Relaxed structures: CrIr3

In CrIr3, every Ir atom was replaced by Co, Ru, Pd or Au. Each began in the structure of CrIr3, and the atoms and the lattice relaxed within its symmetry.

CrIr3 (Pm-3m), spin-polarized, relaxed in vdW-DF2 (SIESTA):
{"group": "Pm-3m", "cell": {"a": 3.919}, "sites": [["Cr", "1a", 0, 0, 0], ["Ir", "3c", 0, 0.5, 0.5]]}

CrAu3 (Pm-3m), spin-polarized, relaxed in AM05 (VASP):
{"group": "Pm-3m", "cell": {"a": 4.038}, "sites": [["Au", "3c", 0, 0.5, 0.5], ["Cr", "1a", 0, 0, 0]]}

CrAu3 (Pm-3m), spin-polarized, relaxed in vdW-DF2 (SIESTA):
{"group": "Pm-3m", "cell": {"a": 4.304}, "sites": [["Au", "3c", 0, 0.5, 0.5], ["Cr", "1a", 0, 0, 0]]}

CrAu3 (Pm-3m), held on the lattice of CrIr3, spin-polarized, relaxed in r2SCAN (our DFT code):
{"group": "Pm-3m", "cell": {"a": 3.806}, "sites": [["Au", "3c", 0, 0.5, 0.5], ["Cr", "1a", 0, 0, 0]]}

CrAu3 (Pm-3m), held on the lattice of CrIr3, spin-polarized, relaxed in PBEsol (our DFT code):
{"group": "Pm-3m", "cell": {"a": 3.776}, "sites": [["Au", "3c", 0, 0.5, 0.5], ["Cr", "1a", 0, 0, 0]]}
